Orthorhombic PbCdSn2Se4 from first principles

The starting structure is that of PbSnTe2 (P4/mmm), with half of the Pb replaced by Cd and Te replaced by Se in one ordered arrangement.

We optimised the atoms and lattice with plane-wave r2SCAN in our DFT code, keeping the symmetry. For comparison we relaxed it with PBEsol (our DFT code), the machine-learned potential MACE-MPA-0 and LDA (VASP).

Computing times, on virtual CPUs of a shared AMD EPYC server
Method | k-points | One run
r2SCAN (our DFT code) | 9×6×4 | 1.8 min on 1 CPU
r2SCAN (VASP) | 9×6×4 | not given
PBEsol (our DFT code) | 9×6×4 | 74 s on 1 CPU
LDA (VASP) | 9×6×4 | not given
TM (VASP) | 9×6×4 | not given
r2SCAN+rVV10 (our DFT code) | 9×6×4 | 79 s on 1 CPU
HISS (our DFT code) | 5×4×3 | 91 s on 2 CPUs
HSE06 (VASP) | 8×6×4 | not given
MACE-MPA-0 | n/a | under 1 s on 1 CPU
One run is the wall time to compute the 8-atom cell from scratch, at fixed geometry with those k-points, plus any analysis of its bands, orbitals and charges, which differs between methods. HSE06 (VASP) takes its exact exchange from every second k-point along each axis.

The crystal is orthorhombic (Pmmm). Its primitive cell in extended XYZ format, in Å:
8
Lattice="4.1967 0 0 0 6.0235 0 0 0 8.4516" pbc="T T T"
Se 0 3.012 0
Se 2.098 0 1.937
Se 0 3.012 4.226
Se 2.098 0 6.515
Cd 0 0 0
Sn 2.098 3.012 2.066
Sn 2.098 3.012 6.386
Pb 0 0 4.226

Cd has 6 Se at 2.86 to 3.01 Å; Sn has 6 Se at 2.94 to 3.01 Å; Pb has 6 Se at 3.01 to 3.11 Å.

At 0 K, PBEsol finds a vibration that is very soft or unstable.

Property | r2SCAN | PBEsol | MACE-MPA-0 | LDA
Formation energy (eV/atom) | −0.530 | −0.470 | −0.480 | −0.469
Volume per atom (Å³) | 26.71 | 25.79 | 27.21 | 25.16
Bulk modulus (GPa) | n/a | 58 | 47 | n/a
Shear modulus (GPa) | n/a | 27 | 18 | n/a
Debye temperature from elasticity (K) | n/a | 220 | 184 | n/a
Highest TO phonon at Γ (cm⁻¹) | n/a | 143 | 142 | n/a

It has no band gap in r2SCAN. It has none in HSE06 either.